Trigonal CsCrS2O8 from first principles

This crystal was built from KCrS2O8 (P-3) by replacing K by Cs.

We optimised the atoms and lattice with plane-wave PBEsol in VASP, keeping the symmetry. We then ran the hybrid HSE06 (VASP) and PBEsol+U+SOC (VASP; U = 3 eV on Cr d) on the result.

Computing times, on virtual CPUs of a shared Intel Xeon server
Method | k-points | One run
PBEsol (VASP) | 6×6×3 | not given
PBEsol+U+SOC (VASP) | 6×6×3 | not given
r2SCAN (VASP) | 6×6×3 | not given
OFR2 (VASP) | 6×6×3 | not given
DD-r2SCANH (VASP) | 4×4×2 | not given
HSE06 (VASP) | 3×3×2 | not given
PBEsol+DMFT (w2dynamics) | 8×8×4 | 8.9 min on 8 CPUs
One run is the wall time to compute the 12-atom cell from scratch, at fixed geometry with those k-points, plus any analysis of its bands, orbitals and charges, which differs between methods. One run of DD-r2SCANH (VASP) leaves out the run for its permittivity. Semilocal runs correct the energies, forces and stresses of HSE06 (VASP) for a coarse k-mesh, and a single run's time leaves them out. DMFT's k-points and times are for primitive cells, which can have fewer atoms, and one run covers its bands and all the iterations of its loop.

The formation energy's elemental references include the S8 molecule. The HSE06 k-mesh is coarse, which can put its gap about 0.05 eV off. The spins were started parallel, and another order may lie lower.

Band gap (eV): PBEsol gives 1.97, HSE06 gives 5.05, PBEsol+U+SOC gives 3.02
Formation energy (eV/atom): PBEsol gives −1.768
Spin moment per atom (μB): PBEsol gives 0.25, HSE06 gives 0.25, PBEsol+U+SOC gives 0.25
Volume per atom (Å³): PBEsol gives 14.80

In PBEsol the valence edge is mainly Cr d and O p; the conduction edge is mainly Cr d. The hybrid DD-r2SCANH in the program VASP disagrees on the band gap, giving 7.33 eV. Dynamical mean-field theory (PBEsol+DMFT in w2dynamics; U = 5.7 eV and J = 0.7 eV on Cr d; a static U of 8 eV on O p and 3 eV on S p) describes the paramagnet at 600 K. Such results depend on U and J. The paramagnet is an insulator, but the Monte Carlo doesn't settle the size of its gap. It has unscreened d moments of up to 2.9 μB.

The measured saturation moment per atom is 0.25 μB at 2 K (West et al., 2008; it includes the orbital moment), while PBEsol gives 0.25 μB.

At 0 K, PBEsol finds no imaginary vibration at the zone centre.

data_CsCrS2O8
_symmetry_space_group_name_H-M 'P-3'
_symmetry_Int_Tables_number 147
_cell_length_a 4.831
_cell_length_b 4.831
_cell_length_c 8.789
_cell_angle_alpha 90
_cell_angle_beta 90
_cell_angle_gamma 120
loop_
_atom_site_label
_atom_site_fract_x
_atom_site_fract_y
_atom_site_fract_z
O1 0.3333 0.6667 0.1462
O2 0.066 0.3552 0.368
S1 0.3333 0.6667 0.3122
Cs1 0 0 0
Cr1 0 0 0.5